Monoclinic Rb2AgInBr4 from first principles

This crystal was derived from Rb2TlInBr4 (P2/m) by replacing Tl by Ag.

Method
The geometry is from r2SCAN (our DFT code, 500 eV cutoff) under symmetry constraints. Single-point runs followed with the hybrid HSE06 (our DFT code). Values from PBEsol (our DFT code) follow a separate relaxation.

Computing times, on virtual CPUs of a shared Intel Xeon server
Method | k-points | One run
r2SCAN (our DFT code) | 3×5×3 | 71 s on 1 CPU
PBEsol (our DFT code) | 3×5×3 | 30 s on 1 CPU
r2SCAN+rVV10+SOC (our DFT code) | 3×5×3 | 80 s on 2 CPUs
HSE06 (our DFT code) | 2×3×2 | 62 s on 1 CPU
RS-DDH (our DFT code) | 2×3×2 | 80 s on 1 CPU
One run is the wall time to compute the 8-atom cell from scratch, at fixed geometry with those k-points, plus any analysis of its bands, orbitals and charges, which differs between methods. One run of RS-DDH (our DFT code) leaves out the run for its permittivity.

A machine-learned potential finds that this structure, once disturbed, distorts and gains at least 15 meV per atom. The formation energy's elemental references include the Br2 molecule.

Structure
The crystal is monoclinic, P2/m (No. 10), with a = 7.799 Å, b = 4.753 Å, c = 8.108 Å, β = 109.8°. Its sites are Br 2m (0.722, 0, 0.229), 2n (0.291, 1/2, 0.224); Rb 1a (0, 0, 0), 1f (0, 1/2, 1/2); In 1g (1/2, 0, 1/2); Ag 1e (1/2, 1/2, 0).

Properties
Property | Method and value
Band gap (eV) | r2SCAN gives 2.89, HSE06 gives 3.39, PBEsol gives 2.42
Formation energy (eV/atom) | r2SCAN gives −1.331, PBEsol gives −1.146
Volume per atom (Å³) | r2SCAN gives 35.35, PBEsol gives 33.75
Bulk modulus (GPa) | PBEsol gives 17
Harmonic-mean hole mass (m_e) | r2SCAN gives 1.49, PBEsol gives 1.32

In r2SCAN the gap is indirect; the valence edge is mainly Br p and In s; the conduction edge is mainly Ag s and Rb s. The machine-learned potential MACE-MPA-0 disagrees on the volume per atom, giving 38.19 Å³. The hybrid RS-DDH in our DFT code disagrees on the band gap, giving 4.30 eV. rMS-RPBEl in the program VASP has no result, as it relaxes the crystal to another structure.

Stability
At 0 K, r2SCAN finds a vibration that is very soft or unstable.